Sn4Ge2S3Te3 (Pm)

The starting structure is that of Sn2GeTe3 (P-3m1), with half of the Te replaced by S in one ordered arrangement.

Structure relaxed by PBEsol in the program VASP. Also run on that structure: HLE17 (VASP).

Computing times, on virtual CPUs of a shared Intel Xeon server
Method | k-points | One run
PBEsol (VASP) | 4×6×3 | 6.4 min on 1 CPU
r2SCAN (VASP) | 4×6×3 | 5.8 min on 2 CPUs
HLE17 (VASP) | 4×6×3 | 8 min on 2 CPUs
HSE06 (VASP) | 2×4×2 | 6.1 min on 16 CPUs
One run is the wall time to compute the 12-atom cell from scratch, at fixed geometry with those k-points, plus any analysis of its bands, orbitals and charges, which differs between methods. Semilocal runs correct the energies, forces and stresses of HSE06 (VASP) for a coarse k-mesh, and a single run's time leaves them out.

Spin-orbit coupling is left out of the properties listed below, though the crystal holds Te. The formation energy's elemental references include the S8 molecule. HLE17 is the meta-GGA TPSS with its exchange raised by a quarter and its correlation halved, for band gaps.

The crystal is monoclinic (Pm). Its primitive cell in fractional coordinates:
a, b, c = 7.19, 4.159, 10.409 Å; α, β, γ = 90°, 89.88°, 90°
S 0.8277 0.5 0.662
S 0.0015 0 0.0029
S 0.335 0 0.678
Ge 0.9906 0 0.5134
Ge 0.5114 0.5 0.5101
Sn 0.8586 0.5 0.1456
Sn 0.6696 0 0.7993
Sn 0.3089 0 0.1584
Sn 0.1632 0.5 0.8051
Te 0.6669 0 0.3571
Te 0.1663 0.5 0.3711
Te 0.5002 0.5 0.9971

Ge has 3 S at 2.77 to 3.01 and 3 Te at 2.84 to 2.87 Å.

Property | Method and value
Band gap (eV) | PBEsol gives 0.00, HLE17 gives 0.47
Formation energy (eV/atom) | PBEsol gives −0.280
Volume per atom (Å³) | PBEsol gives 25.94

It has no band gap in PBEsol. The machine-learned potential PET-MAD-S 1.6 has no result, as it relaxes the parent to another structure.